MoCo3Si2Ge2 (P1)

This crystal was built from MoCo3Si4 (R3; itself made from CoSi by substitution) by replacing 50% of the Si by Ge in an ordered pattern.

How was it computed?
The geometry is from r2SCAN (VASP, 500 eV cutoff). Values from PBEsol (VASP) and the machine-learned potential PET-OMat-S follow a separate relaxation.

Computing times, on virtual CPUs of a shared Intel Xeon server
Method | k-points | One run
r2SCAN (VASP) | 9×9×9 | not given
r2SCAN (GPAW) | 9×9×9 | 17 min on 8 CPUs
PBEsol (VASP) | 9×9×9 | not given
LAK (VASP) | 9×9×9 | not given
rMS-RPBEl (VASP) | 9×9×9 | not given
PET-OMat-S | n/a | under 1 s on 1 CPU
One run is the wall time to compute the 8-atom cell from scratch, at fixed geometry with those k-points, plus any analysis of its bands, orbitals and charges, which differs between methods.

The properties listed below are for a state with no moment on Co. The density of states is a broadened average over interpolated bands, and can be 20% or more from the value at the Fermi level itself.

Where are the atoms?
data_MoCo3Si2Ge2
_symmetry_space_group_name_H-M 'P1'
_symmetry_Int_Tables_number 1
_cell_length_a 4.618
_cell_length_b 4.641
_cell_length_c 4.665
_cell_angle_alpha 88.5
_cell_angle_beta 89.16
_cell_angle_gamma 88.91
loop_
_atom_site_label
_atom_site_fract_x
_atom_site_fract_y
_atom_site_fract_z
Ge1 0.6503 0.8295 0.3517
Si1 0.3523 0.6491 0.8217
Si2 0.8321 0.3499 0.6597
Ge2 0.1639 0.1701 0.1633
Co1 0.369 0.1485 0.6319
Co2 0.6271 0.3693 0.1328
Co3 0.1377 0.6214 0.3736
Mo1 0.8676 0.8622 0.8651

What does the calculation predict?
Formation energy (eV/atom): r2SCAN gives −0.131, PBEsol gives −0.340, PET-OMat-S gives −0.260
Volume per atom (Å³): r2SCAN gives 12.49, PBEsol gives 12.38, PET-OMat-S gives 12.85
Bulk modulus (GPa): PET-OMat-S gives 163
Density of states within 0.4 eV of E_F (states/eV per atom): r2SCAN gives 0.74, PBEsol gives 0.81

It has no band gap in r2SCAN, and the states at the Fermi level are mainly Co d.

What is known of its stability?
At 0 K, PET-OMat-S finds no imaginary vibration in a supercell of 64 atoms. Its r2SCAN energy of mixing from MoCo3Si4 and MoCo3Ge4 in the R3 structure is +27 meV/atom.